Crystal record: InGa3PBi3 (P3m1)

InGa3PBi3 was modelled from InGa3PAs3 (P3m1; itself made from GaAs by substitution) by replacing As by Bi.

How was it computed?
Structure relaxed by r2SCAN in our DFT code. Relaxed separately: PBEsol (our DFT code) and the machine-learned potential PET-OMAD-S.

Computing times, on virtual CPUs of a shared AMD EPYC server
Method | k-points | One run
r2SCAN (our DFT code) | 11×11×3 | 2 min on 1 CPU
PBEsol (our DFT code) | 11×11×3 | 88 s on 1 CPU
MS-B86bl (VASP) | 11×11×3 | not given
r2SCAN+SOC (our DFT code) | 11×11×3 | 2.3 min on 2 CPUs
HSE06 (our DFT code) | 10×10×3 | 58 s on 12 CPUs
PET-OMAD-S | n/a | under 1 s on 1 CPU
One run is the wall time to compute the 8-atom cell from scratch, at fixed geometry with those k-points, plus any analysis of its bands, orbitals and charges, which differs between methods.

The formation energy's elemental references include orthorhombic P.

Where are the atoms?
{"space_group": "P3m1 (No. 156)", "abc_angstrom": [4.389, 4.389, 14.605], "angles": [90, 90, 120], "sites": [["P", "1b", 0.3333, 0.6667, 0.448], ["Ga", "1a", 0, 0, 0.488], ["Ga", "1a", 0, 0, 0.999], ["Ga", "1b", 0.3333, 0.6667, 0.7435], ["Bi", "1a", 0, 0, 0.186], ["Bi", "1a", 0, 0, 0.6779], ["Bi", "1b", 0.3333, 0.6667, 0.9326], ["In", "1b", 0.3333, 0.6667, 0.273]]}

What does the calculation predict?
Property | r2SCAN | PBEsol | PET-OMAD-S
Formation energy (eV/atom) | −0.009 | 0.078 | 0.063
Volume per atom (Å³) | 30.45 | 30.03 | 29.98
Bulk modulus (GPa) | n/a | 44 | 42
Shear modulus (GPa) | n/a | 19 | 15
Debye temperature from elasticity (K) | n/a | 180 | 161
Highest TO phonon at Γ (cm⁻¹) | 304 | 295 | 290

It has no band gap in r2SCAN. It has none in HSE06 either.

What is known of its stability?
At 0 K, r2SCAN finds no imaginary vibration at the zone centre, though PET-OMAD-S finds a vibration that is very soft or unstable.